Relaxed structures: RbZn4As3

One point defect at a time was put into RbZn4As3: Zn vacancy; As-on-Zn antisite. The perfect cell has 32 atoms. Its lattice was held, and the atoms relaxed.

A neutral Zn vacancy in RbZn4As3 (P4/mmm), 32-atom cell, relaxed in r2SCAN (VASP):
{"group": "Imm2", "cell": {"a": 8.297, "b": 8.297, "c": 20.828}, "sites": [["As", "4c", 0.2452, 0, 0.249], ["As", "4c", 0.2455, 0.5, 0.2508], ["As", "4d", 0, 0.2441, 0.3958], ["As", "4d", 0, 0.2486, 0.1047], ["As", "4d", 0, 0.2503, 0.8903], ["As", "4d", 0, 0.2506, 0.6061], ["Rb", "4c", 0.2489, 0.5, 0.4982], ["Rb", "4c", 0.2497, 0.5, 0.9984], ["Zn", "2a", 0, 0, 0.173], ["Zn", "2a", 0, 0, 0.6731], ["Zn", "2a", 0, 0, 0.825], ["Zn", "2b", 0, 0.5, 0.1708], ["Zn", "2b", 0, 0.5, 0.3375], ["Zn", "2b", 0, 0.5, 0.678], ["Zn", "2b", 0, 0.5, 0.8245], ["Zn", "8e", 0.2379, 0.2329, 0.3292], ["Zn", "8e", 0.2499, 0.2529, 0.1714]]}

A neutral Zn vacancy in RbZn4As3 (P4/mmm), 32-atom cell, relaxed in PBEsol (VASP):
{"group": "Imm2", "cell": {"a": 8.269, "b": 8.269, "c": 20.435}, "sites": [["As", "4c", 0.2424, 0, 0.2495], ["As", "4c", 0.2433, 0.5, 0.2514], ["As", "4d", 0, 0.2401, 0.3977], ["As", "4d", 0, 0.2489, 0.1019], ["As", "4d", 0, 0.2504, 0.6043], ["As", "4d", 0, 0.2507, 0.8921], ["Rb", "4c", 0.2484, 0.5, 0.498], ["Rb", "4c", 0.2494, 0.5, 0.9985], ["Zn", "2a", 0, 0, 0.1713], ["Zn", "2a", 0, 0, 0.6733], ["Zn", "2a", 0, 0, 0.8255], ["Zn", "2b", 0, 0.5, 0.1697], ["Zn", "2b", 0, 0.5, 0.3409], ["Zn", "2b", 0, 0.5, 0.6779], ["Zn", "2b", 0, 0.5, 0.8244], ["Zn", "8e", 0.2386, 0.2361, 0.3294], ["Zn", "8e", 0.2495, 0.2521, 0.1709]]}
